Relaxed structures: ZnTiO3

In ZnTiO3, one Ti atom in 8 was replaced by Cr, Ni or Pd. All runs used one cell of 40 atoms, in which the atoms and the lattice relaxed.

Cr substituting for Ti in ZnTiO3 (R3c), 1 in 8, spin-polarized, relaxed in HSE06:
{"group": "R3", "cell": {"a": 10.143, "c": 13.667}, "sites": [["Cr", "3a", 0, 0, 0.2173], ["O", "9b", 0.0034, 0.3137, 0.9518], ["O", "9b", 0.0045, 0.1898, 0.451], ["O", "9b", 0.0047, 0.6899, 0.4498], ["O", "9b", 0.0058, 0.8152, 0.9506], ["O", "9b", 0.0172, 0.8552, 0.617], ["O", "9b", 0.0192, 0.1607, 0.1195], ["O", "9b", 0.1671, 0.1447, 0.2831], ["O", "9b", 0.1711, 0.0219, 0.7844], ["Ti", "3a", 0, 0, 0.7213], ["Ti", "9b", 0.0002, 0.5004, 0.2205], ["Ti", "9b", 0.1661, 0.3333, 0.0539], ["Zn", "3a", 0, 0, 0.4996], ["Zn", "3a", 0, 0, 0.9991], ["Zn", "9b", 0.0025, 0.5016, 0.998], ["Zn", "9b", 0.1672, 0.8322, 0.8336]]}

Cr substituting for Ti in ZnTiO3 (R3c), 1 in 8, spin-polarized, relaxed in PBEsol:
{"group": "R3", "cell": {"a": 10.124, "c": 13.647}, "sites": [["Cr", "3a", 0, 0, 0.2162], ["O", "9b", 0.0037, 0.3152, 0.952], ["O", "9b", 0.0052, 0.6887, 0.4499], ["O", "9b", 0.0054, 0.1888, 0.451], ["O", "9b", 0.0063, 0.8168, 0.9507], ["O", "9b", 0.0155, 0.8542, 0.6171], ["O", "9b", 0.0183, 0.1602, 0.12], ["O", "9b", 0.168, 0.1457, 0.2832], ["O", "9b", 0.1717, 0.021, 0.7845], ["Ti", "3a", 0, 0, 0.721], ["Ti", "9b", 0, 0.5005, 0.22], ["Ti", "9b", 0.1662, 0.3339, 0.0534], ["Zn", "3a", 0, 0, 0.5001], ["Zn", "3a", 0, 0, 0.9997], ["Zn", "9b", 0.0027, 0.5019, 0.9979], ["Zn", "9b", 0.1673, 0.8322, 0.8337]]}

Cr substituting for Ti in ZnTiO3 (R3c), 1 in 8, spin-polarized, relaxed in r2SCAN:
{"group": "R3", "cell": {"a": 10.151, "c": 13.685}, "sites": [["Cr", "3a", 0, 0, 0.2172], ["O", "9b", 0.0038, 0.3154, 0.9516], ["O", "9b", 0.005, 0.6885, 0.4497], ["O", "9b", 0.0052, 0.1885, 0.4507], ["O", "9b", 0.0062, 0.8169, 0.9505], ["O", "9b", 0.0155, 0.8541, 0.6168], ["O", "9b", 0.0177, 0.1604, 0.1195], ["O", "9b", 0.1678, 0.1462, 0.2832], ["O", "9b", 0.1716, 0.0207, 0.7842], ["Ti", "3a", 0, 0, 0.7214], ["Ti", "9b", 0.0001, 0.5004, 0.2205], ["Ti", "9b", 0.1661, 0.3336, 0.0539], ["Zn", "3a", 0, 0, 0.5003], ["Zn", "3a", 0, 0, 0.9998], ["Zn", "9b", 0.0025, 0.5017, 0.9982], ["Zn", "9b", 0.1672, 0.8322, 0.8341]]}

Cr substituting for Ti in ZnTiO3 (R3c), 1 in 8, spin-polarized, relaxed in r2SCAN+rVV10:
{"group": "R3", "cell": {"a": 10.131, "c": 13.622}, "sites": [["Cr", "3a", 0, 0, 0.217], ["O", "9b", 0.004, 0.3153, 0.9518], ["O", "9b", 0.0053, 0.6884, 0.45], ["O", "9b", 0.0054, 0.1887, 0.451], ["O", "9b", 0.0065, 0.8171, 0.9507], ["O", "9b", 0.0154, 0.8542, 0.617], ["O", "9b", 0.0178, 0.1602, 0.1198], ["O", "9b", 0.1681, 0.1465, 0.2836], ["O", "9b", 0.1719, 0.021, 0.7843], ["Ti", "3a", 0, 0, 0.7209], ["Ti", "9b", 0.0001, 0.5005, 0.2201], ["Ti", "9b", 0.1664, 0.3337, 0.0536], ["Zn", "3a", 0, 0, 0.4996], ["Zn", "3a", 0, 0, 0.9994], ["Zn", "9b", 0.0023, 0.5014, 0.9978], ["Zn", "9b", 0.1674, 0.8325, 0.8336]]}

Cr substituting for Ti in ZnTiO3 (R3c), 1 in 8, spin-polarized, relaxed in CAM-B3LYP:
{"group": "R3", "cell": {"a": 10.14, "c": 13.71}, "sites": [["Cr", "3a", 0, 0, 0.2184], ["O", "9b", 0.003, 0.3142, 0.9516], ["O", "9b", 0.0041, 0.189, 0.4509], ["O", "9b", 0.0041, 0.6891, 0.4495], ["O", "9b", 0.0054, 0.8155, 0.9504], ["O", "9b", 0.017, 0.8544, 0.6168], ["O", "9b", 0.0186, 0.161, 0.1191], ["O", "9b", 0.1666, 0.145, 0.2827], ["O", "9b", 0.1705, 0.0212, 0.7843], ["Ti", "3a", 0, 0, 0.7221], ["Ti", "9b", 0.0002, 0.5003, 0.2213], ["Ti", "9b", 0.0003, 0.4994, 0.7216], ["Zn", "3a", 0, 0, 0.4993], ["Zn", "3a", 0, 0, 0.9989], ["Zn", "9b", 0.0026, 0.5017, 0.9977], ["Zn", "9b", 0.167, 0.8321, 0.8334]]}

Ni substituting for Ti in ZnTiO3 (R3c), 1 in 8, relaxed in HSE06:
{"group": "R3", "cell": {"a": 10.129, "c": 13.604}, "sites": [["Ni", "3a", 0, 0, 0.2089], ["O", "9b", 0.0015, 0.3122, 0.9549], ["O", "9b", 0.0038, 0.1896, 0.4525], ["O", "9b", 0.006, 0.6924, 0.4484], ["O", "9b", 0.0066, 0.8149, 0.9511], ["O", "9b", 0.0162, 0.8543, 0.6175], ["O", "9b", 0.0192, 0.158, 0.1215], ["O", "9b", 0.1679, 0.1437, 0.2798], ["O", "9b", 0.1705, 0.0201, 0.7862], ["Ti", "3a", 0, 0, 0.7227], ["Ti", "9b", 0.1667, 0.8332, 0.5541], ["Ti", "9b", 0.1673, 0.336, 0.0535], ["Zn", "3a", 0, 0, 0.5011], ["Zn", "3a", 0, 0, 0.9989], ["Zn", "9b", 0.0058, 0.5039, 0.9949], ["Zn", "9b", 0.1664, 0.8293, 0.834]]}

Ni substituting for Ti in ZnTiO3 (R3c), 1 in 8, relaxed in PBEsol:
{"group": "R3", "cell": {"a": 10.116, "c": 13.588}, "sites": [["Ni", "3a", 0, 0, 0.2085], ["O", "9b", 0.0011, 0.3133, 0.9555], ["O", "9b", 0.0049, 0.1885, 0.4526], ["O", "9b", 0.0066, 0.6916, 0.4484], ["O", "9b", 0.0072, 0.8166, 0.9509], ["O", "9b", 0.0147, 0.8535, 0.618], ["O", "9b", 0.0176, 0.1581, 0.1213], ["O", "9b", 0.1699, 0.1461, 0.2799], ["O", "9b", 0.171, 0.0191, 0.7864], ["Ti", "3a", 0, 0, 0.7225], ["Ti", "9b", 0.1664, 0.8328, 0.5537], ["Ti", "9b", 0.1676, 0.3372, 0.0525], ["Zn", "3a", 0, 0, 0.5022], ["Zn", "3a", 0, 0, 0.9996], ["Zn", "9b", 0.0057, 0.5043, 0.995], ["Zn", "9b", 0.1659, 0.8292, 0.8336]]}

Ni substituting for Ti in ZnTiO3 (R3c), 1 in 8, relaxed in r2SCAN:
{"group": "R3", "cell": {"a": 10.136, "c": 13.627}, "sites": [["Ni", "3a", 0, 0, 0.2088], ["O", "9b", 0.0017, 0.3137, 0.9548], ["O", "9b", 0.0046, 0.1883, 0.4522], ["O", "9b", 0.0066, 0.6911, 0.4483], ["O", "9b", 0.007, 0.8166, 0.9508], ["O", "9b", 0.0146, 0.8533, 0.6175], ["O", "9b", 0.0176, 0.1581, 0.1211], ["O", "9b", 0.1692, 0.146, 0.28], ["O", "9b", 0.171, 0.0189, 0.7859], ["Ti", "3a", 0, 0, 0.7227], ["Ti", "9b", 0.1666, 0.833, 0.5541], ["Ti", "9b", 0.1678, 0.3368, 0.0532], ["Zn", "3a", 0, 0, 0.5018], ["Zn", "3a", 0, 0, 0.9998], ["Zn", "9b", 0.0055, 0.5039, 0.9957], ["Zn", "9b", 0.1664, 0.8294, 0.8343]]}

Ni substituting for Ti in ZnTiO3 (R3c), 1 in 8, relaxed in r2SCAN+rVV10:
{"group": "R3", "cell": {"a": 10.117, "c": 13.563}, "sites": [["Ni", "3a", 0, 0, 0.209], ["O", "9b", 0.0018, 0.3137, 0.955], ["O", "9b", 0.005, 0.1885, 0.4525], ["O", "9b", 0.0068, 0.6911, 0.4486], ["O", "9b", 0.0074, 0.8169, 0.951], ["O", "9b", 0.0144, 0.8534, 0.6177], ["O", "9b", 0.0176, 0.158, 0.1214], ["O", "9b", 0.1691, 0.1458, 0.2804], ["O", "9b", 0.1714, 0.0192, 0.7861], ["Ti", "3a", 0, 0, 0.7222], ["Ti", "9b", 0.1664, 0.8328, 0.5537], ["Ti", "9b", 0.1679, 0.3368, 0.0529], ["Zn", "3a", 0, 0, 0.5012], ["Zn", "3a", 0, 0, 0.9995], ["Zn", "9b", 0.0054, 0.5037, 0.9952], ["Zn", "9b", 0.1666, 0.8296, 0.8338]]}

Ni substituting for Ti in ZnTiO3 (R3c), 1 in 8, relaxed in CAM-B3LYP:
{"group": "R3", "cell": {"a": 10.122, "c": 13.649}, "sites": [["Ni", "3a", 0, 0, 0.2089], ["O", "9b", 0.001, 0.3127, 0.9547], ["O", "9b", 0.0033, 0.1888, 0.4522], ["O", "9b", 0.0054, 0.692, 0.4481], ["O", "9b", 0.0061, 0.8152, 0.9509], ["O", "9b", 0.0158, 0.8534, 0.6173], ["O", "9b", 0.019, 0.1582, 0.1214], ["O", "9b", 0.1672, 0.1434, 0.2791], ["O", "9b", 0.1698, 0.0191, 0.7863], ["Ti", "3a", 0, 0, 0.7237], ["Ti", "9b", 0.1665, 0.3335, 0.555], ["Ti", "9b", 0.1669, 0.3356, 0.0546], ["Zn", "3a", 0, 0, 0.5013], ["Zn", "3a", 0, 0, 0.998], ["Zn", "9b", 0.0064, 0.5045, 0.9945], ["Zn", "9b", 0.1661, 0.8289, 0.8341]]}

Pd substituting for Ti in ZnTiO3 (R3c), 1 in 8, relaxed in HSE06:
{"group": "R3", "cell": {"a": 10.179, "c": 13.677}, "sites": [["O", "9b", 0.0028, 0.3132, 0.9528], ["O", "9b", 0.0041, 0.1889, 0.4516], ["O", "9b", 0.0044, 0.8153, 0.9508], ["O", "9b", 0.0045, 0.6905, 0.4507], ["O", "9b", 0.0156, 0.1619, 0.1181], ["O", "9b", 0.0183, 0.8563, 0.6178], ["O", "9b", 0.1712, 0.0228, 0.7848], ["O", "9b", 0.1763, 0.1531, 0.2839], ["Pd", "3a", 0, 0, 0.2084], ["Ti", "3a", 0, 0, 0.7218], ["Ti", "9b", 0.1667, 0.3336, 0.5548], ["Ti", "9b", 0.1683, 0.8283, 0.0529], ["Zn", "3a", 0, 0, 0.5012], ["Zn", "3a", 0, 0, 0.9967], ["Zn", "9b", 0.0004, 0.4994, 0.9972], ["Zn", "9b", 0.001, 0.5019, 0.5008]]}

Pd substituting for Ti in ZnTiO3 (R3c), 1 in 8, relaxed in PBEsol:
{"group": "R3", "cell": {"a": 10.168, "c": 13.66}, "sites": [["O", "9b", 0.0028, 0.3142, 0.9533], ["O", "9b", 0.0049, 0.6895, 0.4507], ["O", "9b", 0.0053, 0.8169, 0.9509], ["O", "9b", 0.0053, 0.1882, 0.4518], ["O", "9b", 0.0136, 0.1622, 0.118], ["O", "9b", 0.0167, 0.8554, 0.618], ["O", "9b", 0.1719, 0.0223, 0.7849], ["O", "9b", 0.1772, 0.1552, 0.2837], ["Pd", "3a", 0, 0, 0.2083], ["Ti", "3a", 0, 0, 0.7214], ["Ti", "9b", 0.0001, 0.5002, 0.2211], ["Ti", "9b", 0.1686, 0.8287, 0.0525], ["Zn", "3a", 0, 0, 0.501], ["Zn", "3a", 0, 0, 0.9967], ["Zn", "9b", 0.0002, 0.4992, 0.9974], ["Zn", "9b", 0.0021, 0.5027, 0.5009]]}

Pd substituting for Ti in ZnTiO3 (R3c), 1 in 8, relaxed in r2SCAN:
{"group": "R3", "cell": {"a": 10.189, "c": 13.704}, "sites": [["O", "9b", 0.0033, 0.3148, 0.9526], ["O", "9b", 0.0049, 0.817, 0.9506], ["O", "9b", 0.005, 0.6892, 0.4506], ["O", "9b", 0.005, 0.1878, 0.4514], ["O", "9b", 0.0137, 0.1622, 0.1175], ["O", "9b", 0.0167, 0.8553, 0.6176], ["O", "9b", 0.1718, 0.0218, 0.7845], ["O", "9b", 0.1775, 0.1557, 0.2838], ["Pd", "3a", 0, 0, 0.2085], ["Ti", "3a", 0, 0, 0.7218], ["Ti", "9b", 0.1666, 0.8332, 0.5548], ["Ti", "9b", 0.1684, 0.8284, 0.0529], ["Zn", "3a", 0, 0, 0.5015], ["Zn", "3a", 0, 0, 0.9973], ["Zn", "9b", 0, 0.499, 0.998], ["Zn", "9b", 0.0015, 0.5022, 0.5014]]}

Pd substituting for Ti in ZnTiO3 (R3c), 1 in 8, relaxed in r2SCAN+rVV10:
{"group": "R3", "cell": {"a": 10.17, "c": 13.642}, "sites": [["O", "9b", 0.0036, 0.3148, 0.9528], ["O", "9b", 0.0052, 0.6892, 0.4509], ["O", "9b", 0.0053, 0.8171, 0.9509], ["O", "9b", 0.0053, 0.188, 0.4516], ["O", "9b", 0.0136, 0.1621, 0.1177], ["O", "9b", 0.0165, 0.8553, 0.6179], ["O", "9b", 0.1721, 0.022, 0.7847], ["O", "9b", 0.1773, 0.1558, 0.284], ["Pd", "3a", 0, 0, 0.2087], ["Ti", "3a", 0, 0, 0.7214], ["Ti", "9b", 0.1665, 0.8331, 0.5545], ["Ti", "9b", 0.1683, 0.8285, 0.0527], ["Zn", "3a", 0, 0, 0.5009], ["Zn", "3a", 0, 0, 0.9971], ["Zn", "9b", 0.0016, 0.5022, 0.5009], ["Zn", "9b", 0.1656, 0.3334, 0.331]]}

Pd substituting for Ti in ZnTiO3 (R3c), 1 in 8, relaxed in CAM-B3LYP:
{"group": "R3", "cell": {"a": 10.175, "c": 13.717}, "sites": [["O", "9b", 0.0022, 0.3137, 0.9526], ["O", "9b", 0.0035, 0.188, 0.4515], ["O", "9b", 0.0038, 0.8157, 0.9507], ["O", "9b", 0.004, 0.6898, 0.4505], ["O", "9b", 0.0156, 0.1621, 0.1184], ["O", "9b", 0.0179, 0.8555, 0.6175], ["O", "9b", 0.1706, 0.0219, 0.7847], ["O", "9b", 0.1763, 0.1532, 0.2838], ["Pd", "3a", 0, 0, 0.2086], ["Ti", "3a", 0, 0, 0.7227], ["Ti", "9b", 0.1666, 0.3337, 0.5556], ["Ti", "9b", 0.1683, 0.828, 0.0537], ["Zn", "3a", 0, 0, 0.5013], ["Zn", "3a", 0, 0, 0.996], ["Zn", "9b", 0.0007, 0.4998, 0.9965], ["Zn", "9b", 0.0009, 0.5019, 0.5006]]}
